Relaxed structures from a DFT study of Ba on Si's site in Si3N4 (P63/m)

They can include metastable forms and reference structures, such as a clean host or a free molecule. Learned potentials proposed many of the starting structures, and made any amorphous part.

A periodic cell (BaN48Si35, charge +1, net moment 3 μB), relaxed in HSE06:
84
Lattice="3.8028 -6.5866 5.8122 -7.6055 0 5.8122 -3.8028 -6.5866 -5.8122" pbc="T T T"
Ba -3.818 -6.139 -5.189
N -2.811 -8.719 -2.193
N -6.244 -6.371 -2.188
N -2.385 -4.589 -2.192
N -1.188 -11.042 -0.842
Si -3.6 -9.244 -0.732
N -5.172 -8.504 -0.744
N -8.965 -6.757 -0.725
N -1.443 -6.772 -0.724
Si -6.144 -5.407 -0.738
Si -1.587 -5.055 -0.714
N -4.734 -4.437 -0.708
N -1.363 -1.894 -0.722
N -7.555 -8.782 0.728
N -2.821 -8.734 0.725
Si -5.984 -8.072 0.719
Si -8.876 -7.742 0.728
Si -1.412 -7.731 0.726
N -6.193 -6.348 0.72
N -2.388 -4.56 0.734
Si -3.987 -3.921 0.738
N -3.848 -2.205 0.703
Si -2.3 -1.533 0.71
N 0.01 -8.703 0.796
N -1.355 -1.892 2.135
Si -2.63 -12.006 2.181
Si -5.488 -11.635 2.177
N -3.919 -10.921 2.171
Si -3.622 -9.216 2.173
N -5.199 -8.515 2.186
N -8.994 -6.769 2.182
N -1.436 -6.768 2.168
Si -6.156 -5.423 2.186
Si 1.398 -5.405 2.168
Si -9.039 -5.02 2.242
Si -1.58 -5.048 2.184
N -4.778 -4.406 2.179
N 0.006 -4.367 2.169
N -7.494 -4.335 2.235
Si 0.225 -2.67 2.171
Si -7.374 -2.61 2.184
N -1.149 -11.156 2.382
Si -0.187 -10.499 3.629
N -0.011 -8.791 3.566
N -2.789 -8.723 3.61
Si -6.031 -8.09 3.645
Si 1.575 -8.08 3.604
Si -1.384 -7.718 3.607
N -6.194 -6.363 3.634
N 1.277 -6.394 3.585
N -2.439 -4.593 3.62
Si -4.007 -3.885 3.629
N -3.792 -2.171 3.604
N -6.583 -2.117 3.648
Si -2.203 -1.505 3.619
Si -5.165 -1.13 3.625
N -6.254 -11.203 3.671
Si -7.884 -10.497 3.709
N -7.622 -8.764 3.714
Si -9 -7.731 3.651
Si -5.23 -11.588 5.013
N -3.681 -10.916 5.019
Si 1.242 -5.376 5.006
Si -3.573 -9.191 5.071
N -5.17 -8.533 5.078
N -1.422 -6.781 5.067
Si -6.207 -5.406 5.08
Si -1.653 -5.061 5.08
N -7.603 -4.374 5.086
N -4.838 -4.346 5.067
N -0.107 -4.346 5.08
Si -7.383 -2.675 5.08
N -5.809 -11.033 6.539
N -2.791 -8.717 6.536
Si -5.991 -8.072 6.537
Si -1.394 -7.708 6.525
N 1.227 -6.373 6.516
N -6.125 -6.334 6.523
N -2.491 -4.647 6.528
Si -4.036 -3.905 6.54
N -6.549 -2.136 6.527
N -5.153 -8.513 7.998
N -1.404 -6.766 7.989
N -4.824 -4.364 7.99

A periodic cell (BaN48Si35, charge +3, net moment 1 μB), relaxed in HSE06:
84
Lattice="3.8028 -6.5866 5.8122 -7.6055 0 5.8122 -3.8028 -6.5866 -5.8122" pbc="T T T"
N -2.887 -8.737 -2.176
Si -1.502 -7.734 -2.19
N -6.233 -6.468 -2.197
N -2.39 -4.501 -2.217
N -1.083 -11.055 -0.811
Si -3.72 -9.266 -0.756
N -1.592 -6.742 -0.766
Si -6.151 -5.551 -0.761
Si -1.558 -5.007 -0.811
N -5.301 -8.628 -0.749
N -9.07 -6.799 -0.713
N -4.825 -4.431 -0.695
N -1.424 -2.076 -0.661
N -3.097 -8.48 0.716
Si -6.088 -8.167 0.708
Si -9.04 -7.747 0.735
Si -2.427 -6.891 0.724
N -6.156 -6.438 0.732
N -2.529 -4.923 0.733
N -3.876 -2.251 0.716
Ba -0.526 -9.166 0.774
N -7.682 -8.795 0.753
Si -4.073 -3.957 0.753
Si -2.264 -1.534 0.753
Si -5.417 -11.651 2.138
N -3.823 -10.983 2.141
N 0.025 -4.434 2.148
Si -2.402 -12.034 2.183
Si -3.708 -9.277 2.175
N -5.303 -8.638 2.183
N -1.55 -6.754 2.189
N -9.093 -6.742 2.157
Si -6.194 -5.52 2.192
Si 1.41 -5.486 2.222
Si -9.158 -5.019 2.192
N -4.84 -4.452 2.202
N -7.55 -4.439 2.216
Si 0.172 -2.7 2.184
N -1.456 -2.108 2.168
N -1.079 -11.052 2.299
Si -1.557 -5.017 2.277
Si -7.302 -2.758 2.346
N -0.018 -8.792 3.544
N -6.22 -11.168 3.588
Si -0.258 -10.538 3.615
N -2.798 -8.746 3.575
Si -6.141 -8.187 3.585
Si -1.391 -7.727 3.622
N -3.849 -2.223 3.613
Si -2.269 -1.583 3.607
Si -5.184 -1.17 3.65
Si -7.884 -10.589 3.655
N -7.717 -8.799 3.744
Si 1.574 -8.105 3.721
N -6.186 -6.466 3.664
N 1.275 -6.418 3.656
N -2.445 -4.584 3.657
Si -4.045 -3.919 3.655
N -6.488 -2.287 3.747
Si -5.306 -11.709 4.916
N -3.703 -11.089 5.002
Si -3.426 -9.438 4.979
N -5.135 -8.831 4.989
N -1.453 -6.8 5.08
Si -6.183 -5.498 5.102
Si 1.381 -5.427 5.106
Si -1.615 -5.057 5.103
N -4.826 -4.459 5.087
N -7.573 -4.449 5.144
N -0.032 -4.384 5.118
Si -7.397 -2.706 5.152
N -5.703 -9.515 6.144
N -5.858 -10.831 6.362
N -3.037 -8.622 6.535
Si -1.403 -7.709 6.541
N -6.004 -6.52 6.546
N 1.332 -6.422 6.549
N -2.47 -4.631 6.528
Si -4.048 -3.933 6.54
N -6.623 -2.176 6.58
Si -5.016 -7.919 6.671
N -1.475 -6.81 8.004
N -4.827 -4.455 7.972
N -4.934 -8.414 8.27

A periodic cell (BaN48Si35, charge +3, net moment 1 μB), relaxed in DD-RSH-CAM:
84
Lattice="3.8028 -6.5866 5.8122 -7.6055 0 5.8122 -3.8028 -6.5866 -5.8122" pbc="T T T"
N -2.892 -8.737 -2.176
Si -1.505 -7.74 -2.189
N -6.242 -6.465 -2.193
N -2.385 -4.508 -2.215
N -1.096 -11.051 -0.831
Si -3.728 -9.264 -0.756
N -1.594 -6.747 -0.765
Si -6.146 -5.545 -0.76
Si -1.553 -5.016 -0.809
N -5.304 -8.621 -0.748
N -9.065 -6.801 -0.713
N -4.812 -4.438 -0.691
N -1.426 -2.065 -0.662
N -3.102 -8.481 0.717
Si -6.091 -8.158 0.708
Si -9.04 -7.751 0.734
Si -2.42 -6.899 0.725
N -6.158 -6.43 0.733
N -2.519 -4.93 0.735
N -3.873 -2.252 0.716
Ba -0.533 -9.187 0.777
N -7.68 -8.794 0.75
Si -4.063 -3.96 0.754
Si -2.265 -1.526 0.752
Si -5.417 -11.657 2.136
N -3.829 -10.981 2.14
Si -2.409 -12.031 2.187
Si -3.717 -9.275 2.176
N -5.308 -8.63 2.184
N -1.554 -6.761 2.192
N -9.089 -6.746 2.157
Si -6.187 -5.513 2.193
Si 1.415 -5.479 2.222
Si -9.146 -5.024 2.199
N -4.83 -4.454 2.203
N -7.544 -4.437 2.22
N 0.024 -4.432 2.151
Si 0.165 -2.697 2.184
N -1.458 -2.096 2.169
N -1.089 -11.053 2.319
Si -1.552 -5.027 2.279
Si -7.309 -2.755 2.348
N -0.019 -8.795 3.546
N -6.217 -11.175 3.588
Si -7.881 -10.589 3.649
Si -0.253 -10.541 3.621
N -2.807 -8.746 3.577
Si -6.144 -8.18 3.585
Si -1.396 -7.735 3.622
N -3.848 -2.224 3.613
Si -2.273 -1.576 3.608
Si -5.185 -1.175 3.65
N -7.715 -8.799 3.744
Si 1.571 -8.101 3.719
N -6.183 -6.46 3.666
N 1.276 -6.416 3.652
N -2.439 -4.588 3.656
Si -4.037 -3.92 3.653
N -6.496 -2.279 3.746
Si -5.294 -11.711 4.91
N -3.696 -11.084 4.997
Si -3.437 -9.432 4.98
N -5.139 -8.829 4.993
N -1.453 -6.807 5.08
Si -6.177 -5.491 5.102
Si 1.375 -5.423 5.1
Si -1.615 -5.063 5.103
N -4.821 -4.453 5.085
N -7.573 -4.448 5.143
N -0.038 -4.383 5.117
Si -7.402 -2.703 5.152
N -5.701 -9.52 6.141
N -5.837 -10.828 6.357
N -3.044 -8.625 6.536
Si -1.405 -7.715 6.541
N -5.994 -6.512 6.545
N 1.331 -6.414 6.548
N -2.469 -4.636 6.527
Si -4.042 -3.931 6.537
N -6.626 -2.177 6.58
Si -5.027 -7.922 6.671
N -1.473 -6.815 8.002
N -4.822 -4.451 7.967
N -4.946 -8.421 8.266

A periodic cell (BaN48Si35, charge -1, net moment 1 μB), relaxed in DD-RSH-CAM:
84
Lattice="3.8028 -6.5866 5.8122 -7.6055 0 5.8122 -3.8028 -6.5866 -5.8122" pbc="T T T"
Ba -3.844 -6.148 -5.111
N -2.812 -8.705 -2.196
N -6.312 -6.403 -2.151
N -2.371 -4.549 -2.211
N -1.19 -11.036 -0.881
Si -3.597 -9.242 -0.736
N -5.176 -8.513 -0.737
N -8.985 -6.738 -0.703
N -1.482 -6.748 -0.739
Si -6.149 -5.415 -0.742
Si -1.597 -5.029 -0.747
N -4.727 -4.455 -0.708
N -1.37 -1.898 -0.709
N -7.56 -8.779 0.718
N -2.818 -8.723 0.718
N 0.04 -8.483 0.743
Si -5.983 -8.072 0.729
Si -8.882 -7.722 0.734
Si -1.445 -7.691 0.72
N -6.184 -6.352 0.734
N -2.382 -4.553 0.729
Si -3.987 -3.923 0.724
N -3.852 -2.203 0.732
Si -2.31 -1.513 0.721
Si -2.535 -11.957 2.236
Si -5.458 -11.63 2.202
N -3.898 -10.932 2.172
Si -3.597 -9.24 2.179
N -5.181 -8.519 2.187
N -8.988 -6.743 2.175
N -1.475 -6.749 2.176
Si -6.159 -5.42 2.195
Si 1.402 -5.411 2.183
Si -1.585 -5.037 2.186
Si -9.056 -4.943 2.165
N -4.761 -4.421 2.18
N 0.008 -4.368 2.181
Si 0.215 -2.667 2.179
Si -7.352 -2.624 2.203
N -1.373 -1.904 2.153
N -1.156 -11.07 2.339
N -7.466 -4.333 2.269
Si -0.226 -10.522 3.569
N -7.62 -8.761 3.644
N -0.013 -8.791 3.639
N -2.786 -8.706 3.613
Si -6.025 -8.1 3.647
Si 1.557 -8.098 3.613
Si -8.988 -7.711 3.634
Si -1.368 -7.724 3.611
N -6.182 -6.368 3.644
N 1.276 -6.4 3.595
N -2.432 -4.58 3.632
Si -4.008 -3.889 3.63
N -3.81 -2.183 3.621
Si -2.23 -1.497 3.636
N -6.232 -11.178 3.676
Si -7.864 -10.497 3.7
N -6.574 -2.115 3.671
Si -5.163 -1.107 3.654
N -3.665 -10.92 5.009
Si 1.259 -5.374 5.024
Si -5.256 -11.525 5.103
Si -3.55 -9.214 5.069
N -5.134 -8.523 5.072
N -1.431 -6.777 5.076
Si -6.212 -5.412 5.088
Si -1.641 -5.058 5.091
N -7.598 -4.37 5.106
N -4.826 -4.372 5.073
N -0.098 -4.344 5.077
Si -7.388 -2.666 5.094
N -5.9 -11.013 6.543
N -2.784 -8.718 6.544
Si -5.942 -8.1 6.54
Si -1.393 -7.703 6.54
N 1.211 -6.363 6.536
N -6.132 -6.349 6.535
N -2.471 -4.635 6.541
Si -4.023 -3.904 6.539
N -6.552 -2.14 6.544
N -5.123 -8.505 8.015
N -1.434 -6.769 8.004
N -4.811 -4.383 7.976

A periodic cell (BaN48Si35, charge -2), relaxed in DD-RSH-CAM:
84
Lattice="3.8028 -6.5866 5.8122 -7.6055 0 5.8122 -3.8028 -6.5866 -5.8122" pbc="T T T"
Ba -3.824 -6.124 -5.117
N -2.814 -8.708 -2.19
N -2.368 -4.559 -2.209
N -6.331 -6.411 -2.143
N -1.198 -11.065 -0.904
Si -3.591 -9.234 -0.719
N -5.181 -8.515 -0.735
N -8.981 -6.754 -0.711
N -1.466 -6.755 -0.737
Si -6.153 -5.412 -0.741
Si -1.59 -5.048 -0.744
N -4.724 -4.467 -0.702
N -1.374 -1.894 -0.71
N -7.563 -8.776 0.709
N -2.826 -8.706 0.722
N 0.015 -8.619 0.738
Si -5.986 -8.07 0.732
Si -1.34 -7.754 0.725
Si -8.887 -7.723 0.736
N -6.19 -6.35 0.737
N -2.376 -4.552 0.729
Si -3.981 -3.928 0.724
N -3.854 -2.205 0.737
Si -2.312 -1.515 0.719
Si -2.547 -11.966 2.242
Si -5.459 -11.629 2.201
N -3.901 -10.929 2.173
Si -3.596 -9.228 2.171
N -5.187 -8.519 2.187
N -8.984 -6.759 2.183
N -1.471 -6.756 2.183
Si -6.161 -5.416 2.199
Si 1.41 -5.411 2.171
Si -1.581 -5.057 2.182
Si -9.048 -4.962 2.171
N -4.758 -4.426 2.178
N 0.008 -4.366 2.183
Si 0.214 -2.669 2.185
Si -7.383 -2.614 2.192
N -1.374 -1.898 2.155
N -7.465 -4.329 2.273
N -1.16 -11.109 2.365
Si -0.222 -10.528 3.57
N -7.617 -8.763 3.621
N -2.795 -8.705 3.617
Si 1.547 -8.105 3.601
Si -8.984 -7.717 3.649
Si -1.374 -7.728 3.606
N -6.178 -6.363 3.645
N 1.264 -6.407 3.585
N -2.431 -4.582 3.63
Si -4.004 -3.891 3.626
N -3.812 -2.186 3.61
Si -2.233 -1.5 3.639
Si -5.17 -1.116 3.647
N -6.23 -11.186 3.677
Si -7.862 -10.492 3.703
N -0.021 -8.799 3.666
Si -6.026 -8.099 3.655
N -6.587 -2.112 3.662
N -3.665 -10.917 5.005
Si 1.247 -5.383 5.011
Si -5.248 -11.54 5.102
Si -3.579 -9.202 5.07
N -5.155 -8.522 5.079
N -1.434 -6.778 5.077
Si -6.203 -5.41 5.097
Si -1.643 -5.058 5.09
N -7.596 -4.366 5.103
N -4.825 -4.354 5.064
N -0.101 -4.343 5.078
Si -7.394 -2.665 5.09
N -5.87 -11.065 6.545
N -2.791 -8.719 6.542
Si -6.066 -8.108 6.539
Si -1.4 -7.709 6.537
N 1.208 -6.366 6.535
N -6.091 -6.317 6.532
N -2.475 -4.635 6.54
Si -4.026 -3.902 6.539
N -6.559 -2.14 6.544
N -5.148 -8.507 8.008
N -1.436 -6.771 8
N -4.812 -4.368 7.979

A periodic cell (BaN48Si35, charge -1, net moment 1 μB), relaxed in DD-RSH-CAM:
84
Lattice="3.8028 -6.5866 5.8122 -7.6055 0 5.8122 -3.8028 -6.5866 -5.8122" pbc="T T T"
Ba -3.841 -6.143 -5.11
N -2.817 -8.704 -2.19
N -2.37 -4.568 -2.209
N -6.323 -6.406 -2.146
N -1.199 -11.051 -0.886
Si -3.604 -9.24 -0.728
N -5.185 -8.515 -0.735
N -8.98 -6.754 -0.708
N -1.448 -6.759 -0.733
Si -6.152 -5.411 -0.744
Si -1.588 -5.037 -0.744
N -4.726 -4.455 -0.711
N -1.38 -1.9 -0.712
N -7.561 -8.776 0.73
N -2.833 -8.708 0.722
N 0.017 -8.635 0.736
Si -5.986 -8.066 0.731
Si -8.887 -7.726 0.734
Si -1.422 -7.71 0.721
N -6.185 -6.347 0.735
N -2.38 -4.564 0.729
Si -3.983 -3.928 0.719
N -3.853 -2.207 0.715
Si -2.313 -1.513 0.72
Si -2.547 -11.966 2.239
Si -5.462 -11.634 2.202
N -3.904 -10.931 2.172
Si -3.606 -9.238 2.177
N -5.192 -8.519 2.191
N -8.978 -6.761 2.184
N -1.444 -6.764 2.175
Si -6.159 -5.412 2.195
Si 1.412 -5.396 2.184
Si -9.047 -4.963 2.169
Si -1.577 -5.048 2.182
N -4.759 -4.42 2.175
N 0.01 -4.364 2.183
Si 0.211 -2.664 2.181
Si -7.371 -2.619 2.196
N -1.378 -1.904 2.153
N -1.167 -11.091 2.348
N -7.467 -4.329 2.274
Si -0.224 -10.538 3.56
N -0.016 -8.795 3.577
N -2.801 -8.699 3.616
Si 1.556 -8.091 3.611
Si -8.993 -7.718 3.642
Si -1.379 -7.73 3.612
N -6.176 -6.358 3.646
N 1.273 -6.398 3.591
N -2.433 -4.596 3.626
Si -4.003 -3.891 3.624
N -3.811 -2.186 3.612
Si -2.234 -1.496 3.637
Si -5.168 -1.115 3.647
N -6.231 -11.187 3.68
Si -7.859 -10.503 3.714
N -7.615 -8.758 3.711
Si -6.022 -8.087 3.652
N -6.589 -2.108 3.663
N -3.666 -10.916 5.005
Si 1.249 -5.38 5.023
Si -5.248 -11.545 5.103
Si -3.568 -9.209 5.073
N -5.155 -8.515 5.083
N -1.427 -6.783 5.074
Si -6.201 -5.397 5.09
Si -1.643 -5.062 5.089
N -7.596 -4.365 5.104
N -4.822 -4.352 5.068
N -0.103 -4.344 5.078
Si -7.394 -2.663 5.09
N -5.875 -11.058 6.545
N -2.796 -8.714 6.543
Si -5.976 -8.059 6.541
Si -1.398 -7.709 6.538
N 1.204 -6.367 6.536
N -6.101 -6.313 6.535
N -2.476 -4.643 6.539
Si -4.021 -3.9 6.542
N -6.559 -2.14 6.543
N -5.149 -8.501 8.007
N -1.434 -6.773 7.999
N -4.808 -4.36 7.986

A periodic cell (BaN48Si35, net moment 2 μB), relaxed in DD-RSH-CAM:
84
Lattice="3.8028 -6.5866 5.8122 -7.6055 0 5.8122 -3.8028 -6.5866 -5.8122" pbc="T T T"
Ba -3.815 -6.193 -5.197
N -2.818 -8.712 -2.199
N -6.233 -6.375 -2.187
N -2.368 -4.577 -2.205
N -1.197 -11.037 -0.86
Si -3.602 -9.241 -0.737
N -5.177 -8.503 -0.743
N -8.96 -6.755 -0.72
N -1.458 -6.768 -0.738
Si -6.152 -5.401 -0.739
Si -1.579 -5.052 -0.737
N -4.723 -4.448 -0.709
N -1.373 -1.911 -0.722
N -7.555 -8.783 0.723
N -2.826 -8.728 0.722
Si -5.989 -8.064 0.721
Si -8.875 -7.735 0.726
Si -1.425 -7.714 0.714
N -6.184 -6.344 0.724
N -2.382 -4.565 0.724
Si -3.981 -3.929 0.737
N -3.853 -2.209 0.708
Si -2.309 -1.537 0.708
N 0.003 -8.656 0.817
N -1.363 -1.906 2.133
Si -2.64 -12.013 2.183
Si -5.48 -11.633 2.196
N -3.913 -10.916 2.159
Si -3.628 -9.212 2.174
N -5.202 -8.512 2.184
N -8.989 -6.767 2.173
N -1.44 -6.769 2.168
Si -6.165 -5.414 2.194
Si 1.409 -5.406 2.171
Si -9.06 -4.975 2.152
Si -1.576 -5.05 2.177
N -4.768 -4.415 2.18
N 0.01 -4.371 2.173
Si 0.225 -2.675 2.168
Si -7.372 -2.627 2.186
N -7.482 -4.337 2.261
N -1.161 -11.165 2.414
Si -0.164 -10.498 3.636
N -0.012 -8.788 3.584
N -2.792 -8.718 3.609
Si -6.032 -8.09 3.648
Si 1.573 -8.086 3.603
Si -8.999 -7.721 3.633
Si -1.385 -7.723 3.608
N -6.181 -6.364 3.64
N 1.282 -6.398 3.587
N -2.431 -4.595 3.619
Si -4 -3.884 3.625
N -3.792 -2.171 3.607
N -6.585 -2.111 3.65
Si -2.206 -1.504 3.618
Si -5.165 -1.119 3.638
N -6.24 -11.194 3.679
Si -7.867 -10.5 3.712
N -7.623 -8.76 3.712
N -3.668 -10.919 4.995
Si 1.245 -5.369 5.001
Si -5.253 -11.543 5.099
Si -3.574 -9.209 5.071
N -5.166 -8.531 5.076
N -1.425 -6.782 5.067
Si -6.198 -5.409 5.085
Si -1.649 -5.062 5.084
N -7.594 -4.379 5.097
N -4.825 -4.352 5.066
N -0.107 -4.343 5.074
Si -7.383 -2.682 5.075
N -5.914 -11.073 6.537
N -2.793 -8.715 6.536
Si -5.982 -8.08 6.536
Si -1.398 -7.71 6.529
N 1.214 -6.374 6.513
N -6.112 -6.334 6.529
N -2.48 -4.647 6.534
Si -4.025 -3.905 6.542
N -6.549 -2.151 6.525
N -5.147 -8.51 8.003
N -1.409 -6.767 7.993
N -4.814 -4.367 7.988

A periodic cell (BaN48Si35, charge +2, net moment 2 μB), relaxed in DD-RSH-CAM:
84
Lattice="3.8028 -6.5866 5.8122 -7.6055 0 5.8122 -3.8028 -6.5866 -5.8122" pbc="T T T"
Ba -3.811 -6.179 -5.128
N -2.809 -8.747 -2.191
N -6.241 -6.383 -2.17
N -2.391 -4.552 -2.213
Si -1.486 -7.67 -2.123
N -1.189 -11.103 -0.78
N -1.617 -6.689 -0.756
Si -3.615 -9.275 -0.726
N -5.179 -8.518 -0.726
N -8.971 -6.781 -0.716
Si -6.136 -5.415 -0.728
Si -1.619 -4.989 -0.72
N -4.733 -4.436 -0.697
N -1.381 -1.897 -0.736
Si -1.431 -7.713 0.61
N -2.8 -8.766 0.72
Si -5.984 -8.062 0.734
Si -8.886 -7.763 0.733
N -6.185 -6.346 0.736
N -2.387 -4.532 0.749
N -3.851 -2.208 0.704
Si -2.307 -1.55 0.71
N -7.55 -8.781 0.818
Si -3.991 -3.916 0.752
N -1.362 -6.814 2.094
N -1.357 -1.9 2.142
Si -2.652 -12.025 2.202
Si -5.487 -11.648 2.18
N -3.927 -10.927 2.175
Si -3.617 -9.23 2.174
N -5.214 -8.516 2.212
N -8.973 -6.791 2.201
Si -6.16 -5.399 2.188
Si 1.417 -5.389 2.201
Si -1.566 -5.074 2.165
N -4.779 -4.402 2.193
N 0.013 -4.378 2.176
N -7.503 -4.325 2.225
Si 0.212 -2.687 2.167
Si -9.031 -5.019 2.254
N -1.175 -11.164 2.411
N -0.013 -8.799 3.508
Si -0.198 -10.492 3.642
N -2.758 -8.742 3.584
Si 1.564 -8.089 3.572
Si -1.369 -7.73 3.569
N 1.291 -6.402 3.591
N -2.439 -4.643 3.608
Si -3.995 -3.9 3.64
N -3.795 -2.185 3.627
N -6.62 -2.1 3.629
Si -2.21 -1.513 3.63
Si -5.175 -1.147 3.621
N -6.24 -11.197 3.688
Si -5.936 -8.016 3.688
N -6.196 -6.328 3.651
Si -7.871 -10.566 3.809
N -7.607 -8.701 4.245
Si -5.21 -11.617 5.022
N -3.674 -10.927 5.026
N -1.412 -6.803 5.045
Si 1.228 -5.414 5.031
Si -3.509 -9.21 5.058
N -5.055 -8.482 5.057
Si -6.213 -5.364 5.103
Si -1.656 -5.089 5.075
N -7.617 -4.359 5.087
N -0.11 -4.371 5.082
N -4.831 -4.33 5.095
Si -7.4 -2.66 5.067
N -7.567 -8.535 5.796
Si -5.973 -8.029 6.427
N -5.83 -11.067 6.541
N -2.772 -8.728 6.535
Si -1.387 -7.713 6.519
N 1.225 -6.392 6.538
N -6.113 -6.303 6.547
N -2.491 -4.666 6.531
N -6.56 -2.143 6.528
Si -4.02 -3.906 6.572
N -5.219 -8.535 7.924
Si -3.598 -9.187 7.97
N -1.402 -6.773 7.991
N -4.802 -4.312 8.056

A periodic cell (BaN48Si35, charge +4), relaxed in DD-RSH-CAM:
84
Lattice="3.8028 -6.5866 5.8122 -7.6055 0 5.8122 -3.8028 -6.5866 -5.8122" pbc="T T T"
N -2.901 -8.747 -2.172
Si -1.516 -7.763 -2.167
N -6.219 -6.464 -2.199
N -2.396 -4.509 -2.209
N -1.057 -11.068 -0.806
Si -3.739 -9.266 -0.752
N -1.616 -6.745 -0.758
Si -6.108 -5.56 -0.761
Si -1.563 -5.014 -0.795
N -5.316 -8.633 -0.746
N -9.05 -6.838 -0.733
N -4.81 -4.421 -0.694
N -1.434 -2.055 -0.704
N -3.136 -8.469 0.732
Si -6.087 -8.168 0.722
Si -9.039 -7.772 0.728
Si -2.45 -6.888 0.733
N -6.132 -6.441 0.735
N -2.527 -4.925 0.74
N -3.864 -2.248 0.704
Si -2.255 -1.523 0.732
Ba -0.565 -9.111 0.773
N -7.674 -8.794 0.76
Si -4.061 -3.951 0.753
N -3.823 -10.979 2.144
N 0.023 -4.426 2.143
Si -2.398 -12.029 2.18
Si -3.731 -9.273 2.194
N -5.325 -8.641 2.229
N -9.087 -6.792 2.172
N -1.578 -6.757 2.196
Si -6.18 -5.522 2.188
Si 1.424 -5.437 2.23
N -7.573 -4.459 2.188
N -4.848 -4.436 2.199
Si 0.161 -2.692 2.177
N -1.459 -2.097 2.153
N -1.087 -11.031 2.301
Si -9.157 -5.103 2.259
Si -1.552 -5.023 2.278
Si -7.33 -2.77 2.326
N -0.037 -8.784 3.531
N -6.191 -11.174 3.585
Si -0.261 -10.528 3.613
N -2.857 -8.724 3.614
Si -6.167 -8.171 3.619
Si -1.42 -7.727 3.626
N 1.306 -6.407 3.634
Si -4.03 -3.914 3.646
N -3.848 -2.224 3.591
Si -2.271 -1.58 3.6
Si -5.19 -1.196 3.624
Si -7.862 -10.597 3.665
Si 1.554 -8.095 3.675
N -6.174 -6.454 3.683
N -2.437 -4.581 3.654
N -6.528 -2.272 3.713
N -7.718 -8.804 3.777
Si -5.224 -11.773 4.837
N -3.667 -11.1 5.005
Si -3.439 -9.452 5.01
N -1.445 -6.796 5.075
Si -6.176 -5.444 5.094
Si 1.395 -5.424 5.101
Si -1.605 -5.054 5.095
N -7.584 -4.435 5.126
N -4.819 -4.421 5.079
N -0.023 -4.385 5.115
Si -7.417 -2.691 5.135
N -5.22 -8.889 5.209
N -5.837 -9.719 6.232
N -5.788 -10.938 6.315
N -3.038 -8.575 6.527
Si -1.362 -7.693 6.532
N -5.943 -6.43 6.54
N 1.331 -6.414 6.544
N -2.467 -4.635 6.517
Si -4.035 -3.922 6.538
N -6.634 -2.178 6.565
Si -4.868 -7.729 6.658
Si -1.607 -5.065 7.93
N -1.467 -6.808 7.996
N -4.804 -4.429 7.981
N -4.988 -8.451 8.157

A periodic cell (BaN48Si35, charge +1, net moment 3 μB), relaxed in DD-RSH-CAM:
84
Lattice="3.8028 -6.5866 5.8122 -7.6055 0 5.8122 -3.8028 -6.5866 -5.8122" pbc="T T T"
Ba -3.808 -6.143 -5.205
N -2.816 -8.72 -2.193
N -6.243 -6.369 -2.181
N -2.382 -4.593 -2.193
N -1.185 -11.052 -0.858
Si -3.606 -9.243 -0.732
N -5.176 -8.502 -0.743
N -8.969 -6.768 -0.725
N -1.448 -6.773 -0.729
Si -6.146 -5.405 -0.733
Si -1.583 -5.057 -0.713
N -4.734 -4.438 -0.703
N -1.368 -1.888 -0.721
N -7.555 -8.783 0.726
N -2.823 -8.735 0.725
Si -5.987 -8.069 0.719
Si -8.881 -7.753 0.727
Si -1.421 -7.723 0.725
N -6.189 -6.347 0.724
N -2.387 -4.565 0.734
Si -3.982 -3.92 0.74
N -3.849 -2.204 0.706
Si -2.305 -1.529 0.71
N 0.012 -8.677 0.79
N -1.359 -1.887 2.136
Si -2.635 -12.007 2.189
Si -5.481 -11.64 2.175
N -3.916 -10.919 2.172
Si -3.63 -9.213 2.173
N -5.204 -8.512 2.187
N -8.997 -6.779 2.181
N -1.44 -6.77 2.17
Si -6.154 -5.416 2.186
Si 1.402 -5.397 2.167
Si -1.579 -5.051 2.184
Si -9.027 -5.033 2.249
N -4.775 -4.404 2.18
N 0.005 -4.367 2.17
N -7.494 -4.333 2.231
Si 0.217 -2.671 2.173
Si -7.378 -2.609 2.184
N -1.151 -11.159 2.407
Si -0.178 -10.492 3.646
N -0.013 -8.788 3.568
N -2.794 -8.723 3.61
Si -6.035 -8.084 3.646
Si 1.571 -8.077 3.602
Si -1.389 -7.721 3.609
N -6.192 -6.357 3.634
N 1.278 -6.392 3.58
N -2.434 -4.595 3.621
Si -4 -3.885 3.627
N -3.793 -2.172 3.604
N -6.589 -2.118 3.648
Si -2.208 -1.5 3.622
Si -5.168 -1.137 3.623
N -6.246 -11.207 3.669
Si -7.879 -10.5 3.702
N -7.621 -8.767 3.712
Si -9.001 -7.739 3.652
Si -5.221 -11.603 5.005
N -3.683 -10.915 5.023
Si 1.243 -5.373 4.999
Si -3.578 -9.191 5.07
N -5.174 -8.531 5.08
N -1.423 -6.785 5.069
Si -6.203 -5.397 5.079
Si -1.649 -5.064 5.08
N -7.603 -4.372 5.086
N -4.831 -4.345 5.064
N -0.106 -4.347 5.079
Si -7.39 -2.673 5.078
N -5.802 -11.057 6.539
N -2.796 -8.717 6.535
Si -5.989 -8.052 6.535
Si -1.397 -7.713 6.526
N 1.239 -6.366 6.519
N -6.119 -6.32 6.523
N -2.484 -4.648 6.528
Si -4.028 -3.906 6.536
N -6.56 -2.135 6.529
N -5.159 -8.512 7.994
N -1.405 -6.771 7.989
N -4.817 -4.363 7.984
